Relaxed structures: CoNiB2

In CoNiB2, every Ni atom was replaced by Mn, Fe or Pd. Each began in the structure of CoNiB2, and the atoms and the lattice relaxed within its symmetry.

CoNiB2 (Pmc21), relaxed in PBEsol (our DFT code):
{"group": "Pmc2_1", "cell": {"a": 2.97, "b": 3.876, "c": 5.351}, "sites": [["B", "2a", 0, 0.3776, 0.0329], ["B", "2b", 0.5, 0.1316, 0.9681], ["Co", "2b", 0.5, 0.3694, 0.3209], ["Ni", "2a", 0, 0.1267, 0.6781]]}

CoNiB2 (Pmc21), relaxed in LDA (SIESTA):
{"group": "Pmc2_1", "cell": {"a": 2.962, "b": 3.86, "c": 5.291}, "sites": [["B", "2a", 0, 0.3787, 0.0336], ["B", "2b", 0.5, 0.1298, 0.9674], ["Co", "2b", 0.5, 0.3696, 0.321], ["Ni", "2a", 0, 0.1266, 0.6781]]}

MnCoB2 (Pmc21), spin-polarized, relaxed in PBEsol (our DFT code):
{"group": "Pmc2_1", "cell": {"a": 2.998, "b": 3.952, "c": 5.276}, "sites": [["B", "2a", 0, 0.3778, 0.0338], ["B", "2b", 0.5, 0.1373, 0.966], ["Co", "2b", 0.5, 0.3679, 0.3212], ["Mn", "2a", 0, 0.1233, 0.679]]}

FeCoB2 (Pmc21), spin-polarized, relaxed in PBEsol (our DFT code):
{"group": "Pmc2_1", "cell": {"a": 3.006, "b": 3.905, "c": 5.188}, "sites": [["B", "2a", 0, 0.3791, 0.0355], ["B", "2b", 0.5, 0.1322, 0.9649], ["Co", "2b", 0.5, 0.3727, 0.3217], ["Fe", "2a", 0, 0.1221, 0.6779]]}

CoPdB2 (Pmc21), relaxed in LDA (SIESTA):
{"group": "Pmc2_1", "cell": {"a": 3.014, "b": 4.16, "c": 5.592}, "sites": [["B", "2a", 0, 0.3976, 0.0333], ["B", "2b", 0.5, 0.1744, 0.9771], ["Co", "2b", 0.5, 0.3861, 0.3176], ["Pd", "2a", 0, 0.1171, 0.6721]]}

CoPdB2 (Pmc21), held on the lattice of CoNiB2, relaxed in PBEsol (our DFT code):
{"group": "Pmc2_1", "cell": {"a": 2.97, "b": 3.876, "c": 5.351}, "sites": [["B", "2a", 0, 0.3899, 0.0318], ["B", "2b", 0.5, 0.1593, 0.9727], ["Co", "2b", 0.5, 0.3731, 0.3207], ["Pd", "2a", 0, 0.1246, 0.6747]]}
